Crystal record: MoCo4Al5 (P4/mmm)

This crystal was modelled from TiCo4Al5 (P4/mmm) by replacing Ti by Mo.

How was it computed?
VASP relaxed the cell in r2SCAN, with PBE PAW potentials (Al, Co, Mo_sv), a 450 eV cutoff, Gaussian smearing of 0.1 eV. That geometry also served for the hybrid HSE06 (VASP). A copy was also relaxed with PBEsol (VASP).

Computing times, on virtual CPUs of a shared Intel Xeon server
Method | k-points | One run
r2SCAN (VASP) | 12×12×2 | not given
r2SCAN (GPAW) | 12×12×2 | 5.6 min on 4 CPUs
PBEsol (VASP) | 12×12×2 | not given
OFR2 (VASP) | 12×12×2 | not given
LAK (VASP) | 12×12×2 | not given
HSE06 (VASP) | 12×12×2 | not given
One run is the wall time to compute the 10-atom cell from scratch, at fixed geometry with those k-points, plus any analysis of its bands, orbitals and charges, which differs between methods. HSE06 (VASP) takes its exact exchange from every second k-point along each axis.

The properties listed below are for a state with no moment on Co. HSE06 tends to make a metal's bands too wide and its moments too large, so a GGA is often nearer to measurement. The density of states is a broadened average over interpolated bands, and can be 20% or more from the value at the Fermi level itself.

Where are the atoms?
{"space_group": "P4/mmm (No. 123)", "abc_angstrom": [2.818, 2.818, 15.102], "angles": [90, 90, 90], "sites": [["Al", "1d", 0.5, 0.5, 0.5], ["Al", "2h", 0.5, 0.5, 0.1271], ["Al", "2h", 0.5, 0.5, 0.3126], ["Mo", "1a", 0, 0, 0], ["Co", "2g", 0, 0, 0.218], ["Co", "2g", 0, 0, 0.4064]]}

What does the calculation predict?
Formation energy (eV/atom): r2SCAN gives −0.466, PBEsol gives −0.507
Volume per atom (Å³): r2SCAN gives 11.99, PBEsol gives 11.97
Density of states at E_F (states/eV per atom): r2SCAN gives 0.57, HSE06 gives 0.19, PBEsol gives 0.64

It has no band gap in r2SCAN, and the states at the Fermi level are mainly Co d and Mo d. It has none in HSE06 either. RPA@r2SCAN in the program VASP has no result, as it didn't converge within the allowed steps. The force field EAM has no result, as it relaxes the crystal to another structure.

What is known of its stability?
At 0 K, the machine-learned potential MACE-MPA-0 finds it unstable, with imaginary vibration in a supercell of 40 atoms (down to 93i cm⁻¹).